Ge2BiSb3S8 (C222)

Ge2BiSb3S8 was derived from Ge2BiSb3Te8 (C222; itself made from GeSb2Te4 by substitution) by replacing Te by S.

Method
Structure relaxed by PBE in the program GPAW. Relaxed separately: the machine-learned potential PET-MAD-S 1.6.

Computing times, on virtual CPUs of a shared server
Method | k-points | One run
PBE (GPAW) | 5×5×4 | 3.9 min on 6 CPUs
LAK (VASP) | 5×5×4 | not given
HSE06 (VASP) | 3×3×2 | not given
PET-MAD-S 1.6 | n/a | under 1 s on 1 CPU
One run is the wall time to compute the 14-atom cell from scratch, at fixed geometry with those k-points, plus any analysis of its bands, orbitals and charges, which differs between methods.

A machine-learned potential finds that this structure, once disturbed, distorts and gains at least 64 meV per atom. The formation energy's elemental references include the S8 molecule.

Structure
Orthorhombic, C222 (No. 21), with a = 7.804 Å, b = 10.971 Å, c = 7.819 Å
Ge 2a (0, 0, 0), 2c (0, 1/2, 1/2)
Sb 2b (0, 1/2, 0), 4k (1/4, 3/4, 0.248)
S 8l (0.247, 0.5013, 0.246), 4g (0, 0.2483, 0), 4h (0, 0.2560, 1/2)
Bi 2d (0, 0, 1/2)

Ge has 6 S at 2.68 to 2.77 Å; Bi has 6 S at 2.80 to 2.81 Å; Sb has 6 S at 2.72 to 2.77 Å.

Properties
Formation energy (eV/atom): PBE gives −0.170, PET-MAD-S 1.6 gives −0.176
Volume per atom (Å³): PBE gives 23.91, PET-MAD-S 1.6 gives 23.68

It has no band gap in PBE. Local-orbital optB88-vdW in the program SIESTA disagrees on the formation energy, giving −0.411 eV/atom.

Stability
At 0 K, PET-MAD-S 1.6 finds it unstable, with imaginary vibration at the zone centre (down to 198i cm⁻¹).